Hexagonal Hf3Zr3AgSb2 from first principles

Hf3Zr3AgSb2 was modelled from Hf3Zr3PdSb2 (P-62m) by replacing Pd by Ag.

We optimised the atoms and lattice with plane-wave r2SCAN in VASP, keeping the symmetry. We then ran TPSS (VASP) on the result. For comparison we relaxed it with PBEsol (VASP) and the machine-learned potential PET-OMat-S.

Computing times, on virtual CPUs of a shared Intel Xeon server
Method | k-points | One run
r2SCAN (VASP) | 5×5×9 | 2.4 min on 2 CPUs
PBEsol (VASP) | 5×5×9 | 2 min on 1 CPU
TPSS (VASP) | 5×5×9 | 8.2 min on 1 CPU
mBEEF (VASP) | 5×5×9 | 3.8 min on 2 CPUs
PET-OMat-S | n/a | under 1 s on 1 CPU
One run is the wall time to compute the 9-atom cell from scratch, at fixed geometry with those k-points, plus any analysis of its bands, orbitals and charges, which differs between methods.

The density of states is a broadened average over interpolated bands, and can be 20% or more from the value at the Fermi level itself.

The crystal is hexagonal (P-62m). Its primitive cell in JSON:
{"lattice_angstrom": [[-3.8741, 6.7101, 0.0], [-3.8741, -6.7101, 0.0], [0.0, 0.0, 3.7783]], "species": ["Zr", "Zr", "Zr", "Ag", "Sb", "Sb", "Hf", "Hf", "Hf"], "fractional": [[0.0, 0.4066, 0.5], [0.4066, 0.0, 0.5], [0.5934, 0.5934, 0.5], [0.0, 0.0, 0.5], [0.6667, 0.3333, 0.0], [0.3333, 0.6667, 0.0], [0.0, 0.7485, 0.0], [0.7485, 0.0, 0.0], [0.2515, 0.2515, 0.0]]}

Formation energy (eV/atom): r2SCAN gives −0.466, PBEsol gives −0.454, PET-OMat-S gives −0.380
Volume per atom (Å³): r2SCAN gives 21.83, PBEsol gives 21.25, PET-OMat-S gives 22.05
Bulk modulus (GPa): PET-OMat-S gives 114
Density of states at E_F (states/eV per atom): r2SCAN gives 0.61, PBEsol gives 0.66, TPSS gives 0.68

It has no band gap in r2SCAN, and the states at the Fermi level are mainly Hf d and Zr d.

At 0 K, PET-OMat-S finds no imaginary vibration in a supercell of 18 atoms.